Relaxed structures: NaYbS2

A uniaxial stress strained NaYbS2 along [0001]. Positive strain is tensile. The atoms and the rest of the lattice relaxed, so that the only stress is the imposed one.

NaYbS2 (R-3m), relaxed in r2SCAN (VASP):
{"group": "R-3m", "cell": {"a": 3.893, "c": 19.765}, "sites": [["Na", "3a", 0, 0, 0], ["S", "6c", 0, 0, 0.2417], ["Yb", "3b", 0, 0, 0.5]]}

NaYbS2 (R-3m), relaxed in LAK (VASP):
{"group": "R-3m", "cell": {"a": 3.92, "c": 19.82}, "sites": [["Na", "3a", 0, 0, 0], ["S", "6c", 0, 0, 0.242], ["Yb", "3b", 0, 0, 0.5]]}

NaYbS2 (R-3m), -2% uniaxial strain along [0001], relaxed in r2SCAN (VASP):
{"group": "R-3m", "cell": {"a": 3.907, "c": 19.37}, "sites": [["Na", "3a", 0, 0, 0], ["S", "6c", 0, 0, 0.2424], ["Yb", "3b", 0, 0, 0.5]]}

NaYbS2 (R-3m), -2% uniaxial strain along [0001], relaxed in PBEsol (VASP):
{"group": "R-3m", "cell": {"a": 3.878, "c": 19.341}, "sites": [["Na", "3a", 0, 0, 0], ["S", "6c", 0, 0, 0.2421], ["Yb", "3b", 0, 0, 0.5]]}

NaYbS2 (R-3m), -2% uniaxial strain along [0001], relaxed in LAK (VASP):
{"group": "R-3m", "cell": {"a": 3.933, "c": 19.424}, "sites": [["Na", "3a", 0, 0, 0], ["S", "6c", 0, 0, 0.2428], ["Yb", "3b", 0, 0, 0.5]]}

NaYbS2 (R-3m), -1% uniaxial strain along [0001], relaxed in r2SCAN (VASP):
{"group": "R-3m", "cell": {"a": 3.9, "c": 19.567}, "sites": [["Na", "3a", 0, 0, 0], ["S", "6c", 0, 0, 0.2421], ["Yb", "3b", 0, 0, 0.5]]}

NaYbS2 (R-3m), -1% uniaxial strain along [0001], relaxed in PBEsol (VASP):
{"group": "R-3m", "cell": {"a": 3.871, "c": 19.538}, "sites": [["Na", "3a", 0, 0, 0], ["S", "6c", 0, 0, 0.2418], ["Yb", "3b", 0, 0, 0.5]]}

NaYbS2 (R-3m), -1% uniaxial strain along [0001], relaxed in LAK (VASP):
{"group": "R-3m", "cell": {"a": 3.927, "c": 19.622}, "sites": [["Na", "3a", 0, 0, 0], ["S", "6c", 0, 0, 0.2424], ["Yb", "3b", 0, 0, 0.5]]}

NaYbS2 (R-3m), +1% uniaxial strain along [0001], relaxed in r2SCAN (VASP):
{"group": "R-3m", "cell": {"a": 3.886, "c": 19.963}, "sites": [["Na", "3a", 0, 0, 0], ["S", "6c", 0, 0, 0.2414], ["Yb", "3b", 0, 0, 0.5]]}

NaYbS2 (R-3m), +1% uniaxial strain along [0001], relaxed in PBEsol (VASP):
{"group": "R-3m", "cell": {"a": 3.857, "c": 19.933}, "sites": [["Na", "3a", 0, 0, 0], ["S", "6c", 0, 0, 0.2411], ["Yb", "3b", 0, 0, 0.5]]}

NaYbS2 (R-3m), +1% uniaxial strain along [0001], relaxed in LAK (VASP):
{"group": "R-3m", "cell": {"a": 3.91, "c": 20.019}, "sites": [["Na", "3a", 0, 0, 0], ["S", "6c", 0, 0, 0.2417], ["Yb", "3b", 0, 0, 0.5]]}

NaYbS2 (R-3m), +2% uniaxial strain along [0001], relaxed in r2SCAN (VASP):
{"group": "R-3m", "cell": {"a": 3.88, "c": 20.16}, "sites": [["Na", "3a", 0, 0, 0], ["S", "6c", 0, 0, 0.241], ["Yb", "3b", 0, 0, 0.5]]}

NaYbS2 (R-3m), +2% uniaxial strain along [0001], relaxed in PBEsol (VASP):
{"group": "R-3m", "cell": {"a": 3.851, "c": 20.13}, "sites": [["Na", "3a", 0, 0, 0], ["S", "6c", 0, 0, 0.2407], ["Yb", "3b", 0, 0, 0.5]]}

NaYbS2 (R-3m), +2% uniaxial strain along [0001], relaxed in LAK (VASP):
{"group": "R-3m", "cell": {"a": 3.905, "c": 20.217}, "sites": [["Na", "3a", 0, 0, 0], ["S", "6c", 0, 0, 0.2413], ["Yb", "3b", 0, 0, 0.5]]}

NaYbS2 (R-3m), +2% uniaxial strain along [0001], other dimensions held, relaxed in r2SCAN (VASP):
{"group": "R-3m", "cell": {"a": 3.893, "c": 20.16}, "sites": [["Na", "3a", 0, 0, 0], ["S", "6c", 0, 0, 0.2408], ["Yb", "3b", 0, 0, 0.5]]}

NaYbS2 (R-3m), +2% uniaxial strain along [0001], other dimensions held, relaxed in PBEsol (VASP):
{"group": "R-3m", "cell": {"a": 3.864, "c": 20.13}, "sites": [["Na", "3a", 0, 0, 0], ["S", "6c", 0, 0, 0.2405], ["Yb", "3b", 0, 0, 0.5]]}

NaYbS2 (R-3m), +2% uniaxial strain along [0001], other dimensions held, relaxed in LAK (VASP):
{"group": "R-3m", "cell": {"a": 3.92, "c": 20.217}, "sites": [["Na", "3a", 0, 0, 0], ["S", "6c", 0, 0, 0.2411], ["Yb", "3b", 0, 0, 0.5]]}
